Orthorhombic Pt5Al from first principles

Pt5Al was modelled from Pt5In (Cmmm) by replacing In by Ga, then replacing Ga by Al.

How was it computed?
Structure relaxed by r2SCAN in our DFT code. Relaxed separately: PBEsol (our DFT code), the machine-learned potential PET-OMAD-S and GAM (VASP).

Computing times, on virtual CPUs of a shared AMD EPYC server
Method | k-points | One run
r2SCAN (our DFT code) | 11×11×10 | 2 min on 1 CPU
PBEsol (our DFT code) | 11×11×10 | 98 s on 1 CPU
GAM (VASP) | 11×11×10 | not given
r2SCAN+rVV10 (our DFT code) | 11×11×10 | 2.9 min on 4 CPUs
PET-OMAD-S | n/a | under 1 s on 1 CPU
One run is the wall time to compute the 6-atom cell from scratch, at fixed geometry with those k-points, plus any analysis of its bands, orbitals and charges, which differs between methods.

GAM is a nonseparable gradient functional of the Minnesota family, made for molecules, including those with transition metals. The density of states is a broadened average over interpolated bands, and can be 20% or more from the value at the Fermi level itself.

Where are the atoms?
The crystal is orthorhombic (Cmmm). Its primitive cell in extended XYZ format, in Å:
6
Lattice="1.9506 -5.854 0 1.9506 5.854 0 0 0 3.923" pbc="T T T"
Al 1.951 0 1.961
Pt 0 0 0
Pt 1.951 -1.942 0
Pt 1.951 1.942 0
Pt 1.951 -4 1.961
Pt 1.951 4 1.961

What is known of its stability?
At 0 K, r2SCAN finds no imaginary vibration at the zone centre.

What does the calculation predict?
Formation energy (eV/atom): r2SCAN gives −0.492, PBEsol gives −0.472, PET-OMAD-S gives −0.466, GAM gives −0.395
Volume per atom (Å³): r2SCAN gives 14.93, PBEsol gives 14.73, PET-OMAD-S gives 14.70, GAM gives 15.39
Bulk modulus (GPa): PBEsol gives 263, PET-OMAD-S gives 247
Density of states at E_F (states/eV per atom): r2SCAN gives 0.77, PBEsol gives 0.82, GAM gives 0.93
Shear modulus (GPa): PBEsol gives 87, PET-OMAD-S gives 75
Debye temperature from elasticity (K): PBEsol gives 293, PET-OMAD-S gives 273
Highest phonon at Γ (cm⁻¹): r2SCAN gives 245, PBEsol gives 253, PET-OMAD-S gives 256

It has no band gap in r2SCAN, and the states at the Fermi level are mainly Pt d.